Relaxed structures from a DFT study of F on Si's site in Si (Fd-3m); F relaxed off the site

They can include metastable forms, forms that only their symmetry keeps from distorting, and reference structures, such as a clean host or a free molecule. Many lattices were held, and may come from another functional.

A supercell with the defect (1 F and 63 Si atoms, charge +1), relaxed in r2SCAN:
64
Lattice="0 0 10.8796 0 -10.8796 0 10.8796 0 0" pbc="T T T"
F 1.183 -9.694 0.173
Si 6.114 -10.202 0.683
Si 8.853 -7.506 0.663
Si 3.432 -7.447 0.674
Si 0.677 -4.766 0.683
Si 6.122 -4.757 0.683
Si 8.816 -2.063 0.726
Si 3.374 -2.027 0.663
Si 4.755 -8.841 2.031
Si 2.039 -6.125 2.031
Si 7.48 -6.138 2.044
Si 4.742 -3.4 2.044
Si 10.107 -8.825 2.133
Si 10.187 -3.432 2.052
Si 2.054 -0.772 2.132
Si 7.447 -0.692 2.052
Si 3.374 -10.182 3.387
Si 8.816 -10.246 3.423
Si 0.697 -7.505 3.387
Si 6.115 -7.491 3.397
Si 3.389 -4.764 3.397
Si 8.829 -4.782 3.41
Si 0.634 -2.063 3.423
Si 6.098 -2.051 3.41
Si 2.038 -8.841 4.773
Si 7.475 -8.837 4.765
Si 4.763 -6.117 4.752
Si 10.195 -6.138 4.759
Si 2.043 -3.405 4.764
Si 7.474 -3.406 4.765
Si 4.742 -0.684 4.759
Si 10.187 -0.693 4.792
Si 0.677 -10.202 6.125
Si 6.122 -10.203 6.117
Si 3.406 -7.473 6.111
Si 8.842 -7.49 6.124
Si 0.677 -4.757 6.116
Si 6.118 -4.762 6.122
Si 8.829 -2.051 6.141
Si 3.389 -2.037 6.124
Si 4.779 -8.824 7.461
Si 10.208 -8.84 7.484
Si 2.056 -6.101 7.461
Si 7.487 -6.117 7.477
Si 4.763 -3.392 7.477
Si 10.195 -3.4 7.497
Si 2.039 -0.672 7.484
Si 7.48 -0.684 7.497
Si 3.432 -10.195 8.807
Si 6.129 -7.473 8.833
Si 0.685 -7.447 8.806
Si 3.406 -4.751 8.833
Si 8.852 -10.182 8.865
Si 8.842 -4.764 8.85
Si 0.698 -2.027 8.865
Si 6.115 -2.037 8.85
Si 2.141 -8.738 10.097
Si 7.466 -8.842 10.201
Si 4.778 -6.101 10.184
Si 10.208 -6.125 10.201
Si 2.038 -3.413 10.201
Si 7.475 -3.405 10.196
Si 10.106 -0.774 10.182
Si 4.755 -0.672 10.201

A supercell with the defect (1 F and 215 Si atoms, charge +1), relaxed in r2SCAN:
216
Lattice="0 0 16.3194 0 -16.3194 0 16.3194 0 0" pbc="T T T"
F 1.206 -15.114 0.154
Si 6.123 -15.637 0.677
Si 11.551 -15.644 0.684
Si 14.303 -12.952 0.661
Si 3.444 -12.875 0.668
Si 8.839 -12.919 0.68
Si 0.683 -10.196 0.677
Si 6.136 -10.184 0.678
Si 11.567 -10.21 0.677
Si 3.401 -7.481 0.68
Si 8.843 -7.477 0.682
Si 14.277 -7.484 0.682
Si 0.676 -4.769 0.684
Si 6.11 -4.752 0.677
Si 11.552 -4.767 0.69
Si 14.253 -2.067 0.726
Si 3.367 -2.017 0.661
Si 8.836 -2.042 0.682
Si 4.759 -14.276 2.028
Si 10.193 -14.282 2.041
Si 2.043 -11.56 2.028
Si 7.476 -11.561 2.039
Si 12.933 -11.578 2.041
Si 4.757 -8.843 2.039
Si 10.2 -8.849 2.041
Si 15.64 -8.842 2.039
Si 2.037 -6.126 2.041
Si 7.47 -6.118 2.041
Si 12.912 -6.131 2.044
Si 4.741 -3.386 2.041
Si 10.187 -3.407 2.044
Si 7.477 -0.679 2.039
Si 15.558 -14.288 2.122
Si 15.624 -3.435 2.056
Si 2.031 -0.761 2.122
Si 12.884 -0.695 2.056
Si 14.253 -15.686 3.426
Si 3.367 -15.62 3.376
Si 8.836 -15.642 3.402
Si 0.699 -12.952 3.376
Si 6.116 -12.922 3.4
Si 11.562 -12.928 3.395
Si 3.398 -10.204 3.4
Si 8.838 -10.205 3.399
Si 14.285 -10.21 3.394
Si 0.678 -7.484 3.402
Si 6.115 -7.482 3.399
Si 11.555 -7.49 3.403
Si 3.392 -4.758 3.395
Si 8.83 -4.765 3.403
Si 14.264 -4.781 3.415
Si 0.634 -2.067 3.426
Si 11.539 -2.056 3.415
Si 6.11 -2.035 3.394
Si 15.638 -11.578 4.746
Si 4.741 -0.68 4.746
Si 2.038 -14.281 4.774
Si 7.476 -14.28 4.759
Si 12.907 -14.279 4.772
Si 4.758 -11.561 4.76
Si 10.201 -11.562 4.758
Si 2.039 -8.843 4.759
Si 7.479 -8.84 4.758
Si 12.92 -8.848 4.76
Si 4.756 -6.118 4.758
Si 10.195 -6.124 4.762
Si 15.635 -6.131 4.768
Si 2.04 -3.412 4.772
Si 7.47 -3.399 4.76
Si 12.91 -3.408 4.769
Si 10.187 -0.683 4.768
Si 15.624 -0.695 4.795
Si 11.552 -15.65 6.127
Si 0.676 -15.644 6.128
Si 6.11 -15.637 6.112
Si 3.402 -12.918 6.124
Si 8.841 -12.922 6.117
Si 14.284 -12.928 6.118
Si 0.683 -10.21 6.112
Si 6.12 -10.2 6.116
Si 11.561 -10.206 6.119
Si 3.397 -7.479 6.117
Si 8.837 -7.483 6.12
Si 14.277 -7.49 6.124
Si 0.67 -4.767 6.127
Si 6.114 -4.759 6.119
Si 11.553 -4.767 6.127
Si 14.264 -2.056 6.141
Si 3.392 -2.036 6.118
Si 8.83 -2.043 6.124
Si 4.759 -14.28 7.481
Si 10.199 -14.279 7.48
Si 15.638 -14.282 7.486
Si 2.039 -11.56 7.481
Si 7.483 -11.557 7.475
Si 12.922 -11.562 7.479
Si 4.761 -8.836 7.475
Si 10.201 -8.841 7.479
Si 15.639 -8.849 7.479
Si 2.04 -6.12 7.48
Si 7.478 -6.118 7.479
Si 12.918 -6.124 7.484
Si 4.756 -3.397 7.479
Si 10.195 -3.401 7.484
Si 15.635 -3.407 7.492
Si 2.037 -0.681 7.486
Si 7.47 -0.68 7.479
Si 12.912 -0.683 7.492
Si 3.401 -15.64 8.841
Si 8.843 -15.642 8.836
Si 14.277 -15.642 8.844
Si 0.68 -12.919 8.841
Si 6.126 -12.918 8.833
Si 11.563 -12.922 8.839
Si 3.402 -10.194 8.833
Si 8.842 -10.2 8.837
Si 14.281 -10.205 8.841
Si 0.678 -7.477 8.836
Si 6.12 -7.478 8.837
Si 11.559 -7.483 8.842
Si 3.397 -4.757 8.839
Si 8.837 -4.761 8.842
Si 14.277 -4.765 8.849
Si 0.678 -2.042 8.844
Si 6.115 -2.039 8.841
Si 11.555 -2.043 8.849
Si 2.043 -14.276 10.198
Si 7.49 -14.275 10.19
Si 12.92 -14.28 10.203
Si 4.768 -11.551 10.188
Si 10.205 -11.557 10.197
Si 15.641 -11.561 10.203
Si 2.043 -8.829 10.19
Si 7.483 -8.835 10.196
Si 12.922 -8.84 10.2
Si 4.761 -6.114 10.197
Si 10.201 -6.118 10.201
Si 15.639 -6.118 10.209
Si 2.039 -3.398 10.203
Si 7.479 -3.397 10.2
Si 12.92 -3.399 10.209
Si 4.757 -0.678 10.203
Si 10.2 -0.68 10.209
Si 15.64 -0.679 10.202
Si 6.136 -15.638 11.544
Si 3.41 -12.91 11.543
Si 0.682 -10.184 11.544
Si 0.683 -15.637 11.556
Si 11.567 -15.637 11.57
Si 8.847 -12.918 11.554
Si 14.279 -12.922 11.564
Si 6.125 -10.195 11.554
Si 11.563 -10.2 11.559
Si 3.402 -7.473 11.554
Si 8.842 -7.478 11.559
Si 14.281 -7.482 11.564
Si 0.683 -4.752 11.57
Si 6.12 -4.757 11.559
Si 11.561 -4.759 11.565
Si 3.398 -2.041 11.564
Si 8.838 -2.039 11.564
Si 14.285 -2.035 11.569
Si 4.79 -14.259 12.889
Si 10.199 -14.28 12.92
Si 15.652 -14.276 12.92
Si 7.492 -11.551 12.912
Si 12.92 -11.561 12.921
Si 2.06 -11.529 12.889
Si 4.768 -8.827 12.912
Si 10.205 -8.836 12.918
Si 15.641 -8.843 12.922
Si 2.039 -6.12 12.92
Si 7.483 -6.114 12.918
Si 12.922 -6.118 12.923
Si 4.758 -3.399 12.921
Si 10.201 -3.397 12.923
Si 15.638 -3.386 12.938
Si 2.043 -0.667 12.92
Si 7.476 -0.678 12.922
Si 12.933 -0.68 12.938
Si 3.444 -15.628 14.235
Si 0.692 -12.875 14.235
Si 8.839 -15.64 14.279
Si 14.303 -15.62 14.312
Si 6.136 -12.91 14.27
Si 11.555 -12.918 14.277
Si 3.41 -10.184 14.27
Si 8.847 -10.194 14.278
Si 14.279 -10.204 14.282
Si 0.68 -7.481 14.279
Si 6.126 -7.473 14.278
Si 11.563 -7.479 14.282
Si 3.402 -4.764 14.277
Si 8.841 -4.757 14.282
Si 14.284 -4.758 14.287
Si 0.699 -2.017 14.312
Si 6.116 -2.041 14.282
Si 11.562 -2.036 14.287
Si 2.161 -14.158 15.519
Si 7.482 -14.276 15.636
Si 12.905 -14.281 15.642
Si 10.199 -11.56 15.64
Si 15.652 -11.56 15.637
Si 4.79 -11.529 15.62
Si 2.043 -8.837 15.636
Si 7.49 -8.829 15.636
Si 12.92 -8.843 15.64
Si 4.759 -6.12 15.64
Si 10.199 -6.12 15.639
Si 15.638 -6.126 15.642
Si 2.038 -3.414 15.642
Si 7.476 -3.398 15.64
Si 12.907 -3.412 15.64
Si 15.558 -0.761 15.648
Si 4.759 -0.667 15.637
Si 10.193 -0.681 15.642

A supercell with the defect (1 F and 63 Si atoms, charge +1), relaxed in HSE06 with r2SCAN's correction to the forces for the k-mesh:
64
Lattice="0 0 10.8634 0 -10.8634 0 10.8634 0 0" pbc="T T T"
F 1.035 -9.353 0.322
Si 8.802 -7.448 0.628
Si 3.38 -2.063 0.645
Si 6.109 -10.2 0.675
Si 3.461 -7.414 0.671
Si 0.684 -4.758 0.674
Si 6.122 -4.736 0.676
Si 8.842 -2.076 0.71
Si 1.907 -0.777 1.922
Si 4.732 -8.85 2.02
Si 2.053 -6.098 2.022
Si 4.745 -3.394 2.044
Si 7.455 -0.703 2.026
Si 7.439 -6.121 2.055
Si 10.161 -3.455 2.06
Si 9.969 -8.616 2.253
Si 3.297 -10.227 3.28
Si 8.802 -10.245 3.42
Si 6.089 -7.502 3.39
Si 0.73 -7.447 3.42
Si 3.397 -4.754 3.398
Si 8.806 -4.789 3.416
Si 0.648 -2.076 3.38
Si 6.101 -2.043 3.398
Si 2.043 -8.868 4.74
Si 4.755 -6.119 4.748
Si 2.042 -3.389 4.747
Si 4.712 -0.676 4.715
Si 7.447 -8.824 4.774
Si 10.166 -6.121 4.783
Si 7.46 -3.398 4.761
Si 10.196 -0.703 4.767
Si 0.683 -10.2 6.112
Si 6.098 -10.203 6.123
Si 3.404 -7.493 6.084
Si 8.832 -7.502 6.133
Si 6.114 -4.765 6.108
Si 0.682 -4.736 6.1
Si 3.395 -2.033 6.104
Si 8.824 -2.043 6.12
Si 2.064 -6.093 7.415
Si 10.201 -8.85 7.489
Si 4.739 -8.827 7.482
Si 7.473 -6.119 7.467
Si 4.766 -3.385 7.455
Si 10.177 -3.394 7.477
Si 2.036 -0.684 7.477
Si 7.506 -0.676 7.509
Si 3.372 -10.184 8.849
Si 6.137 -7.493 8.818
Si 0.687 -7.413 8.76
Si 3.429 -4.773 8.792
Si 8.824 -4.755 8.824
Si 0.713 -2.063 8.841
Si 6.118 -2.033 8.827
Si 8.941 -10.227 8.924
Si 2.099 -8.661 10.122
Si 7.481 -8.868 10.178
Si 4.806 -6.093 10.158
Si 10.2 -6.098 10.169
Si 2.063 -3.446 10.159
Si 7.474 -3.389 10.18
Si 4.744 -0.684 10.185
Si 10.299 -0.779 10.313

A supercell with the defect (1 F and 63 Si atoms, charge +1), relaxed in PBEsol with r2SCAN's correction to the forces for the k-mesh:
64
Lattice="0 0 10.8716 0 -10.8716 0 10.8716 0 0" pbc="T T T"
F 1.216 -9.763 0.134
Si 6.111 -10.192 0.682
Si 8.873 -7.528 0.681
Si 3.429 -7.44 0.675
Si 0.677 -4.762 0.682
Si 6.124 -4.749 0.686
Si 8.806 -2.057 0.739
Si 3.359 -2.008 0.667
Si 4.75 -8.83 2.032
Si 2.027 -6.126 2.033
Si 7.483 -6.142 2.036
Si 4.727 -3.39 2.042
Si 10.179 -8.928 2.055
Si 10.176 -3.433 2.056
Si 2.025 -0.739 2.132
Si 7.433 -0.686 2.063
Si 3.371 -10.165 3.393
Si 8.82 -10.231 3.412
Si 0.679 -7.527 3.359
Si 6.113 -7.482 3.392
Si 3.38 -4.763 3.39
Si 8.82 -4.785 3.41
Si 0.621 -2.056 3.424
Si 6.087 -2.051 3.411
Si 4.759 -6.106 4.746
Si 10.194 -6.141 4.747
Si 2.031 -8.821 4.772
Si 7.479 -8.824 4.751
Si 2.043 -3.394 4.757
Si 7.467 -3.402 4.763
Si 4.736 -0.679 4.759
Si 10.168 -0.687 4.798
Si 0.677 -10.192 6.119
Si 6.13 -10.19 6.101
Si 3.405 -7.459 6.105
Si 8.839 -7.481 6.117
Si 6.113 -4.755 6.117
Si 0.674 -4.748 6.106
Si 8.819 -2.051 6.144
Si 3.385 -2.033 6.12
Si 4.789 -8.807 7.443
Si 10.199 -8.83 7.48
Si 2.054 -6.086 7.457
Si 7.485 -6.106 7.472
Si 4.758 -3.385 7.473
Si 10.188 -3.391 7.503
Si 2.036 -0.665 7.48
Si 7.471 -0.679 7.495
Si 3.451 -10.186 8.78
Si 6.126 -7.459 8.827
Si 0.684 -7.438 8.8
Si 3.402 -4.739 8.83
Si 6.11 -2.032 8.846
Si 8.838 -10.164 8.859
Si 8.84 -4.763 8.851
Si 0.694 -2.01 8.869
Si 2.156 -8.735 10.073
Si 7.459 -8.821 10.201
Si 4.773 -6.088 10.177
Si 10.197 -6.126 10.204
Si 2.032 -3.401 10.2
Si 7.473 -3.394 10.188
Si 4.75 -0.665 10.196
Si 10.096 -0.746 10.199
